Relaxed structures: PbHfO3

Films of PbHfO3 with (110) faces were cut to different thicknesses. Each has the bulk's composition, and bare surfaces. Indices refer to the conventional cell of the ordered crystal (C2/m). The in-plane lattice was held at the bulk's, and all atoms relaxed.

The (110) surface of PbHfO3 (C2/m), 3.7 Å film, relaxed in HSE06:
10
Lattice="7.0092 -0.0006 0 -0.6682 5.8223 0 0 0 15.8219" pbc="T T F"
Pb 3.919 4.386 6.51
O -0.405 3.527 6.604
O 5.968 0.119 7.408
Hf 6.194 2.151 7.913
O 4.231 2.609 7.942
O 2.109 4.572 7.88
Hf 0.147 5.03 7.909
O 1.041 1.24 8.414
O -0.263 3.655 9.218
Pb 2.421 2.795 9.311

The (110) surface of PbHfO3 (C2/m), 3.7 Å film, relaxed in PBEsol:
10
Lattice="6.9294 -0.0001 0 -0.6601 5.8144 0 0 0 15.8219" pbc="T T F"
Pb 3.914 4.333 6.481
O 6.513 3.513 6.599
O 5.924 0.14 7.324
O 2.1 4.597 7.84
Hf 6.12 2.141 7.915
Hf 0.149 5.031 7.907
O 4.169 2.575 7.982
O 1.006 1.217 8.498
O -0.244 3.659 9.223
Pb 2.355 2.839 9.341

The (110) surface of PbHfO3 (C2/m), 3.7 Å film, relaxed in r2SCAN:
10
Lattice="6.9969 -0.0152 0 -0.6792 5.8066 0 0 0 15.8219" pbc="T T F"
Pb 3.901 4.351 6.493
O -0.408 3.509 6.6
O 5.961 0.102 7.39
Hf 6.173 2.127 7.914
O 4.21 2.577 7.942
O 2.105 4.57 7.88
Hf 0.141 5.02 7.908
O 1.033 1.238 8.432
O -0.275 3.653 9.222
Pb 2.414 2.796 9.329

The (110) surface of PbHfO3 (C2/m), 7.5 Å film, relaxed in HSE06:
20
Lattice="7.0092 -0.0006 0 -0.6682 5.8223 0 0 0 19.556" pbc="T T F"
Pb 3.682 4.578 6.544
O -0.406 3.715 6.698
O 4.136 2.556 7.433
O 1.011 1.175 7.675
Hf 6.109 2.082 7.665
O 5.724 0 7.796
O 2.001 4.506 8.132
Hf 0.016 5.039 8.166
Pb 2.457 2.445 8.934
O 6.469 3.102 9.309
O -0.128 5.439 10.247
Pb 4.552 0.273 10.622
Hf 6.324 3.501 11.39
O 4.339 4.035 11.424
O 1.285 2.718 11.76
Hf 0.9 0.636 11.891
O 5.998 1.544 11.881
O 2.872 0.163 12.123
O -0.263 4.826 12.858
Pb 2.659 3.963 13.012

The (110) surface of PbHfO3 (C2/m), 7.5 Å film, relaxed in PBEsol:
20
Lattice="6.9294 -0.0001 0 -0.6601 5.8144 0 0 0 19.556" pbc="T T F"
Pb 3.65 4.554 6.578
O -0.378 3.725 6.7
O 4.104 2.536 7.478
O 1.041 1.169 7.678
Hf 6.074 2.085 7.674
O 5.666 0.011 7.819
O 2.019 4.536 8.21
Hf 0.033 5.041 8.179
Pb 2.435 2.45 9.017
O 6.448 3.093 9.314
O -0.179 5.437 10.242
Pb 4.494 0.266 10.539
O 4.25 3.994 11.346
Hf 6.236 3.489 11.377
O 1.263 2.704 11.737
Hf 0.855 0.63 11.882
O 5.888 1.547 11.878
O 2.825 0.18 12.078
O -0.282 4.805 12.856
Pb 2.619 3.976 12.978

The (110) surface of PbHfO3 (C2/m), 7.5 Å film, relaxed in r2SCAN:
20
Lattice="6.9969 -0.0152 0 -0.6792 5.8066 0 0 0 19.556" pbc="T T F"
Pb 3.649 4.564 6.561
O -0.382 3.718 6.697
O 4.136 2.545 7.454
O 1.026 1.177 7.667
Hf 6.108 2.069 7.662
O 5.719 -0.013 7.811
O 2.011 4.522 8.19
Hf 0.02 5.038 8.172
Pb 2.455 2.44 8.984
O 6.474 3.068 9.311
O -0.162 5.435 10.245
Pb 4.536 0.256 10.572
Hf 6.292 3.464 11.384
O 4.3 3.98 11.366
O 1.272 2.709 11.745
Hf 0.883 0.627 11.894
O 5.964 1.519 11.889
O 2.855 0.151 12.102
O -0.303 4.799 12.859
Pb 2.662 3.939 12.995

The (110) surface of PbHfO3 (C2/m), 11.2 Å film, relaxed in HSE06:
30
Lattice="7.0092 -0.0006 0 -0.6682 5.8223 0 0 0 23.2901" pbc="T T F"
Pb 3.533 4.602 6.529
O -0.393 3.734 6.671
O 4.073 2.557 7.298
Hf 6.041 2.078 7.546
O 0.929 1.147 7.686
O 4.974 5.804 7.762
O 1.929 4.511 8.193
Hf -0.075 5.019 8.205
Pb 2.42 2.406 8.897
O 6.311 3.057 9.214
O -0.263 5.337 10.325
Pb 4.46 0.18 10.441
Hf 6.214 3.428 11.259
O 4.252 3.976 11.274
O 1.16 2.612 11.507
O 5.849 1.466 11.783
O 2.756 0.102 12.016
Hf 0.794 0.65 12.031
Pb 2.548 3.898 12.849
O -0.406 4.564 12.966
O 0.697 1.021 14.076
Pb 4.589 1.672 14.393
Hf 6.415 4.881 15.085
O 4.411 5.389 15.097
O 1.366 4.097 15.528
O 6.079 2.931 15.604
Hf 0.967 2 15.744
O 2.936 1.521 15.992
O 0.393 0.344 16.619
Pb 2.807 5.298 16.761

The (110) surface of PbHfO3 (C2/m), 11.2 Å film, relaxed in PBEsol:
30
Lattice="6.9294 -0.0001 0 -0.6601 5.8144 0 0 0 23.2901" pbc="T T F"
Pb 3.494 4.604 6.583
O -0.3 3.753 6.696
O 4.069 2.559 7.334
Hf 6.035 2.096 7.562
O 0.988 1.155 7.73
O 5.616 0.002 7.783
Hf -0.035 5.031 8.243
O 1.975 4.556 8.319
Pb 2.451 2.416 9.001
O 6.284 3.062 9.233
O -0.29 5.347 10.336
Pb 4.427 0.149 10.395
Hf 6.143 3.415 11.265
O 4.18 3.926 11.262
O 1.167 2.601 11.486
O 5.762 1.472 11.804
O 2.749 0.147 12.028
Hf 0.786 0.658 12.025
Pb 2.502 3.924 12.895
O -0.371 4.541 12.954
O 0.645 1.011 14.058
Pb 4.478 1.657 14.289
Hf 6.304 4.856 15.047
O 4.294 5.331 14.971
O 1.313 4.071 15.507
O 5.941 2.918 15.56
Hf 0.894 1.977 15.728
O 2.86 1.514 15.956
O 0.3 0.32 16.594
Pb 2.775 5.283 16.707

The (110) surface of PbHfO3 (C2/m), 11.2 Å film, relaxed in r2SCAN:
30
Lattice="6.9969 -0.0152 0 -0.6792 5.8066 0 0 0 23.2901" pbc="T T F"
Pb 3.502 4.589 6.55
O -0.354 3.735 6.678
O 4.078 2.544 7.312
Hf 6.046 2.065 7.546
O 0.952 1.15 7.695
O 4.967 5.773 7.776
Hf -0.066 5.016 8.219
O 1.945 4.522 8.259
Pb 2.434 2.397 8.953
O 6.306 3.027 9.221
O -0.282 5.334 10.327
Pb 4.46 0.154 10.413
Hf 6.19 3.397 11.261
O 4.227 3.928 11.265
O 1.158 2.607 11.49
O 5.83 1.444 11.8
O 2.761 0.124 12.025
Hf 0.797 0.654 12.029
Pb 2.528 3.897 12.877
O -0.406 4.539 12.963
O 0.682 1.024 14.069
Pb 4.554 1.655 14.337
O 4.364 5.336 15.031
Hf 6.374 4.842 15.071
O 1.341 4.085 15.514
O 6.036 2.901 15.595
Hf 0.942 1.986 15.745
O 2.909 1.508 15.978
O 0.345 0.331 16.612
Pb 2.807 5.269 16.74

The (110) surface of PbHfO3 (C2/m), 14.9 Å film, relaxed in HSE06:
40
Lattice="7.0092 -0.0006 0 -0.6682 5.8223 0 0 0 27.0242" pbc="T T F"
Pb 3.501 4.594 6.511
O 6.546 3.748 6.632
O 4.024 2.549 7.294
Hf 5.999 2.073 7.497
O 0.88 1.137 7.62
O 4.917 5.804 7.769
O 1.882 4.51 8.157
Hf -0.122 5.021 8.176
Pb 2.351 2.403 8.874
O 6.306 3.039 9.161
O -0.299 5.32 10.301
Pb 4.359 0.146 10.39
Hf 6.145 3.402 11.189
O 4.179 3.932 11.156
O 1.076 2.578 11.524
O 5.769 1.432 11.728
O 2.674 0.08 12.039
Hf 0.708 0.622 12.056
Pb 2.5 3.857 12.822
O 6.467 4.517 12.897
O 0.541 0.92 14.127
Pb 4.509 1.581 14.203
Hf 6.3 4.816 14.968
O 4.334 5.358 14.986
O 1.239 4.006 15.296
O 5.932 2.859 15.5
Hf 0.863 2.036 15.835
O 2.829 1.505 15.868
Pb 2.649 5.291 16.634
O 0.298 0.118 16.723
O 0.702 2.399 17.864
Pb 4.657 3.034 18.151
Hf 0.121 0.417 18.848
O 5.127 0.927 18.867
O 1.423 5.456 19.255
O 6.128 4.3 19.404
Hf 1.009 3.364 19.527
O 2.984 2.888 19.73
O 0.462 1.69 20.392
Pb 3.507 0.844 20.513

The (110) surface of PbHfO3 (C2/m), 14.9 Å film, relaxed in PBEsol:
40
Lattice="6.9294 -0.0001 0 -0.6601 5.8144 0 0 0 27.0242" pbc="T T F"
Pb 3.526 4.582 6.594
O -0.395 3.785 6.675
O 4.046 2.548 7.405
Hf 6.022 2.094 7.543
O 0.962 1.143 7.644
O 5.573 0.011 7.851
Hf -0.053 5.045 8.229
O 1.954 4.561 8.285
Pb 2.375 2.427 9.014
O 6.37 3.036 9.203
Pb 4.341 0.129 10.342
O -0.3 5.343 10.325
O 4.121 3.873 11.096
Hf 6.093 3.397 11.209
O 1.102 2.586 11.561
O 5.702 1.449 11.763
O 2.68 0.116 12.067
Hf 0.716 0.636 12.073
Pb 2.514 3.886 12.878
O 6.389 4.517 12.896
O 0.54 0.913 14.128
Pb 4.414 1.545 14.146
Hf 6.213 4.795 14.951
O 4.249 5.314 14.957
O 1.227 3.981 15.261
O 5.827 2.845 15.463
Hf 0.836 2.033 15.815
O 2.808 1.558 15.928
O 0.299 0.087 16.699
Pb 2.588 5.301 16.683
O 0.559 2.394 17.821
Pb 4.554 3.003 18.01
O 4.975 0.869 18.739
Hf 0.052 0.385 18.796
O 1.356 5.42 19.173
O 5.967 4.287 19.38
Hf 0.907 3.336 19.481
O 2.883 2.882 19.619
O 0.395 1.646 20.349
Pb 3.403 0.849 20.43

The (110) surface of PbHfO3 (C2/m), 14.9 Å film, relaxed in r2SCAN:
40
Lattice="6.9969 -0.0152 0 -0.6792 5.8066 0 0 0 27.0242" pbc="T T F"
Pb 3.491 4.573 6.543
O -0.432 3.754 6.645
O 4.039 2.535 7.34
Hf 6.015 2.06 7.507
O 0.91 1.137 7.618
O 4.914 5.774 7.806
O 1.907 4.523 8.225
Hf -0.102 5.021 8.194
Pb 2.36 2.397 8.943
O 6.338 3.003 9.176
O -0.31 5.322 10.307
Pb 4.364 0.126 10.357
O 4.158 3.878 11.119
Hf 6.127 3.373 11.194
O 1.082 2.58 11.531
O 5.757 1.414 11.75
O 2.681 0.094 12.051
Hf 0.717 0.627 12.063
Pb 2.505 3.855 12.852
O 6.434 4.486 12.898
O 0.551 0.921 14.126
Pb 4.48 1.552 14.172
Hf 6.268 4.78 14.962
O 4.303 5.313 14.973
O 1.228 3.993 15.274
O 5.903 2.827 15.494
Hf 0.857 2.034 15.83
O 2.827 1.529 15.905
O 0.298 0.1 16.717
Pb 2.62 5.281 16.667
O 0.646 2.404 17.848
Pb 4.625 3.01 18.081
Hf 0.09 0.401 18.83
O 5.078 0.884 18.799
O 1.391 5.439 19.218
O 6.075 4.27 19.406
Hf 0.97 3.347 19.517
O 2.946 2.872 19.685
O 0.42 1.668 20.38
Pb 3.494 0.833 20.481
